Crystal record: NaMg2AlSe2S2 (Fmm2)

This crystal was derived from NaMg2AlS4 (I-42m) by replacing 50% of the S by Se in an ordered pattern.

How was it computed?
PBEsol: plane-wave DFT (VASP), gave the structure
HSE06: hybrid DFT (VASP), relaxed for itself
MACE-MPA-0: machine-learned potential, relaxed for itself

Computing times, on virtual CPUs of a shared Intel Xeon server
Method | k-points | One run
PBEsol (VASP) | 6×6×6 | not given
r2SCAN (GPAW) | 6×6×6 | 3.4 min on 8 CPUs
DD-RSH-CAM (VASP) | 3×3×3 | not given
HSE06 (VASP) | 3×3×3 | not given
MACE-MPA-0 | n/a | under 1 s on 1 CPU
One run is the wall time to compute the 8-atom cell from scratch, at fixed geometry with those k-points, plus any analysis of its bands, orbitals and charges, which differs between methods. One run of DD-RSH-CAM (VASP) leaves out the run for its permittivity. Semilocal runs correct the energies, forces and stresses of HSE06 (VASP) for a coarse k-mesh, and a single run's time leaves them out.

The formation energy's elemental references include the S8 molecule. The HSE06 k-mesh is coarse, which can put its gap about 0.05 eV off.

Where are the atoms?
The crystal is orthorhombic (Fmm2). Its primitive cell in POSCAR format:
NaMg2AlSe2S2
1.0
-3.1102 3.1102 5.0841
3.1102 -3.1102 5.0841
3.0529 3.0529 -5.0841
Na Mg Al S Se
1 2 1 2 2
Direct
0.9805 0.9805 0
0.2589 0.7589 0.5
0.7589 0.2589 0.5
0.4952 0.4952 0
0.1589 0.5886 0
0.5886 0.1589 0
0.4037 0.4037 0.5483
0.8554 0.8554 0.4517

What does the calculation predict?
Property | PBEsol | HSE06 | MACE-MPA-0
Band gap (eV) | 2.77 | 3.86 | n/a
Formation energy (eV/atom) | −1.192 | −1.354 | −1.213
Volume per atom (Å³) | 24.14 | 24.43 | 25.04
Bulk modulus (GPa) | 41 | n/a | 41
Harmonic-mean electron mass (m_e) | 0.236 | 0.256 | n/a
Harmonic-mean hole mass (m_e) | n/a | 1.73 | n/a

In PBEsol the gap is nearly direct; the valence edge is mainly Se p and S p; the conduction edge is mainly S s, Se s and Mg s.

What is known of its stability?
At 0 K, PBEsol finds no imaginary vibration at the zone centre. Its PBEsol energy of mixing from NaMg2AlS4 and NaMg2AlSe4 in the I-42m structure is +5 meV/atom.